Relaxed structures: InTeH

In InTeH, one In atom in 8 (site 2 of 2) was replaced by Ge, Zr or Cd. All runs used one cell of 24 atoms, in which the atoms and the lattice relaxed.

InTeH (P1), relaxed in r2SCAN+D3(BJ):
24
Lattice="4.3296 -7.4983 -0.012 -8.6625 -0.0087 -0.0639 2.2508 -1.1724 -10.7239" pbc="T T T"
In 0.079 -4.938 -10.707
In 4.41 -4.933 -10.675
In -2.086 -1.188 -10.701
In 2.246 -1.184 -10.669
Te -2.095 -6.198 -9.366
Te -4.26 -2.449 -9.36
Te 2.236 -6.194 -9.334
Te 0.071 -2.445 -9.328
H -0.177 -7.704 -6.776
H -2.342 -3.955 -6.77
H 4.154 -7.7 -6.744
H 0.384 -7.224 -6.684
H 4.715 -7.22 -6.652
H 1.99 -3.95 -6.738
H -1.781 -3.475 -6.678
H 2.55 -3.471 -6.646
Te -2.142 -6.24 -4.138
Te 2.189 -6.236 -4.106
Te -4.307 -2.491 -4.132
Te 0.025 -2.487 -4.101
In 0.015 -7.497 -2.765
In -2.149 -3.747 -2.759
In 4.347 -7.492 -2.733
In 2.182 -3.743 -2.727

InTeH (P1), relaxed in rVV10:
24
Lattice="4.4097 -7.6421 -0.0093 -8.8323 -0.0144 -0.0648 2.2903 -1.1929 -10.3507" pbc="T T T"
In -4.347 -5.04 -10.284
In 0.07 -5.033 -10.252
In -6.551 -1.219 -10.279
In -2.135 -1.212 -10.247
Te -2.147 -6.318 -8.89
Te 2.269 -6.311 -8.857
Te -4.352 -2.497 -8.885
Te 0.064 -2.49 -8.853
H -0.174 -7.853 -6.561
H -2.379 -4.032 -6.556
H 4.242 -7.846 -6.528
H 0.39 -7.365 -6.468
H 2.037 -4.025 -6.524
H -1.815 -3.544 -6.463
H 4.806 -7.358 -6.435
H 2.601 -3.537 -6.43
Te -2.195 -6.364 -4.129
Te 2.221 -6.357 -4.097
Te -4.4 -2.543 -4.125
Te 0.016 -2.536 -4.092
In 0.005 -7.643 -2.73
In 4.421 -7.636 -2.698
In -2.2 -3.822 -2.725
In 2.216 -3.815 -2.693

Ge substituting for In (site 2 of 2) in InTeH (P1), 1 in 8, relaxed in r2SCAN+D3(BJ):
24
Lattice="4.312 -7.5122 -0.0411 -8.6033 0.0049 -0.0694 2.2313 -1.2189 -10.7679" pbc="T T T"
In -4.214 -4.969 -10.787
In -6.363 -1.218 -10.777
In 0.092 -4.963 -10.74
Te -4.184 -2.464 -9.46
Te -2.071 -6.249 -9.425
Te 2.23 -6.232 -9.385
Te 0.042 -2.459 -9.415
H -0.162 -7.853 -6.811
H 1.872 -3.858 -6.817
H -1.688 -3.53 -6.818
H 4.126 -7.7 -6.731
H 0.343 -7.315 -6.713
H 4.674 -7.199 -6.682
H -2.281 -3.975 -6.741
H 2.514 -3.517 -6.656
Te -4.248 -2.627 -4.172
Te 2.09 -6.282 -4.082
Te -2.072 -6.223 -4.134
Te 0.049 -2.467 -4.123
Ge -0.015 -7.615 -2.94
In 4.323 -7.508 -2.752
In 2.152 -3.774 -2.717
In -2.078 -3.747 -2.735
In 0.023 -7.447 -0.165

Ge substituting for In (site 2 of 2) in InTeH (P1), 1 in 8, relaxed in rVV10:
24
Lattice="4.4027 -7.6388 -0.0298 -8.7957 -0.0015 -0.0695 2.2765 -1.2267 -10.3297" pbc="T T T"
In 2.299 -8.85 -10.387
In -4.322 -5.06 -10.254
In 0.09 -5.059 -10.202
In -6.508 -1.248 -10.242
Te -2.13 -6.351 -8.87
Te -4.292 -2.514 -8.894
Te 0.057 -2.512 -8.85
Te 2.274 -6.352 -8.835
H -0.207 -7.887 -6.55
H 4.245 -7.896 -6.511
H 0.365 -7.405 -6.479
H -2.33 -4.041 -6.512
H 1.953 -3.939 -6.499
H -1.758 -3.556 -6.53
H 4.76 -7.354 -6.43
H 2.58 -3.535 -6.403
Te 2.151 -6.393 -4.079
Te -2.181 -6.315 -4.135
Te -4.344 -2.598 -4.126
Te 0.043 -2.522 -4.097
Ge -0.041 -7.692 -2.898
In 4.404 -7.638 -2.693
In -2.137 -3.804 -2.684
In 2.204 -3.835 -2.675

Zr substituting for In (site 2 of 2) in InTeH (P1), 1 in 8, spin-polarized, relaxed in r2SCAN+D3(BJ):
24
Lattice="4.404 -7.5476 -0.0248 -8.7908 0.003 -0.0881 2.2536 -1.2179 -10.2272" pbc="T T T"
In 0.057 -5.02 -10.096
In -6.489 -1.252 -10.069
In -4.323 -4.977 -10.045
Te -0.078 -2.422 -8.995
Te 2.234 -6.379 -8.906
Te -4.209 -2.406 -8.858
Te -2.125 -6.283 -8.757
H 1.721 -3.607 -6.632
H -1.644 -3.489 -6.595
H 4.38 -8.076 -6.543
H 2.417 -3.825 -6.477
H 4.262 -7.368 -6.346
H -2.246 -3.84 -6.335
H 0.101 -7.823 -5.801
H 0.189 -7.06 -5.763
Te -2.342 -6.22 -4.204
Te -4.354 -2.696 -4.201
Te 2.449 -6.217 -3.979
Te 0.072 -2.562 -3.921
Zr 0.029 -7.503 -3.504
In -2.178 -3.788 -2.645
In 4.498 -7.626 -2.542
In 2.276 -3.729 -2.513
In -0.046 -7.521 -0.482

Zr substituting for In (site 2 of 2) in InTeH (P1), 1 in 8, spin-polarized, relaxed in rVV10:
24
Lattice="4.4445 -7.6969 0.0206 -8.9021 -0.014 -0.1044 2.2587 -1.1902 -10.0102" pbc="T T T"
In -6.632 -1.22 -9.81
In 0.036 -5.078 -9.745
In -4.459 -5.05 -9.707
Te -0.137 -2.41 -8.677
Te -4.295 -2.378 -8.595
Te 2.202 -6.515 -8.508
Te -2.198 -6.362 -8.415
H 1.8 -3.669 -6.465
H 4.426 -8.193 -6.352
H 2.547 -3.613 -6.386
H -1.775 -3.515 -6.422
H 4.549 -7.477 -6.157
H -2.364 -3.925 -6.198
H -0.053 -8.084 -5.8
H 0.261 -7.379 -5.803
Te -2.327 -6.342 -4.175
Te 2.4 -6.302 -4.064
Te -4.431 -2.735 -4.093
Te 0.03 -2.563 -3.949
Zr 0.02 -7.683 -3.468
In -2.166 -3.864 -2.562
In 4.476 -7.721 -2.507
In 2.187 -3.826 -2.445
In -0.053 -7.662 -0.424

Cd substituting for In (site 2 of 2) in InTeH (P1), 1 in 8, relaxed in r2SCAN+D3(BJ):
24
Lattice="4.3871 -7.5971 -0.0297 -8.7842 -0.0128 -0.0501 2.2937 -1.2054 -10.079" pbc="T T T"
In -2.099 -1.227 -10.053
In -4.298 -5.035 -9.987
In 0.102 -5.035 -9.971
In -6.482 -1.238 -9.979
Te -2.104 -6.309 -8.672
Te 2.288 -6.315 -8.662
Te -4.286 -2.504 -8.675
Te 0.085 -2.499 -8.672
H -0.16 -7.832 -6.376
H 4.195 -7.809 -6.38
H 1.959 -3.932 -6.37
H -1.747 -3.573 -6.375
H 4.799 -7.388 -6.272
H 0.399 -7.344 -6.31
H -2.407 -3.907 -6.293
H 2.582 -3.537 -6.262
Te -2.195 -6.321 -3.98
Te -4.374 -2.549 -3.95
Te 2.232 -6.311 -3.943
Te 0.02 -2.525 -3.902
Cd 0.013 -7.597 -2.77
In 4.408 -7.565 -2.664
In -2.206 -3.823 -2.675
In 2.234 -3.811 -2.642

Cd substituting for In (site 2 of 2) in InTeH (P1), 1 in 8, relaxed in rVV10:
24
Lattice="4.4632 -7.7434 -0.0276 -8.9508 -0.0212 -0.0522 2.3321 -1.2277 -9.7926" pbc="T T T"
In -2.149 -1.248 -9.72
In -4.399 -5.129 -9.619
In 0.096 -5.129 -9.599
In -6.612 -1.272 -9.609
Te -2.158 -6.431 -8.29
Te 2.321 -6.441 -8.27
Te -4.368 -2.551 -8.281
Te 0.071 -2.541 -8.289
H -0.175 -7.975 -6.226
H 4.331 -8.028 -6.233
H 0.392 -7.484 -6.172
H -2.377 -4.1 -6.183
H 2.006 -4.034 -6.199
H -1.816 -3.597 -6.182
H 4.844 -7.49 -6.116
H 2.613 -3.598 -6.108
Te -2.255 -6.439 -3.982
Te -4.467 -2.6 -3.961
Te 2.264 -6.425 -3.949
Te 0.009 -2.568 -3.902
Cd -0.001 -7.742 -2.772
In 4.478 -7.706 -2.626
In -2.258 -3.894 -2.642
In 2.266 -3.877 -2.61
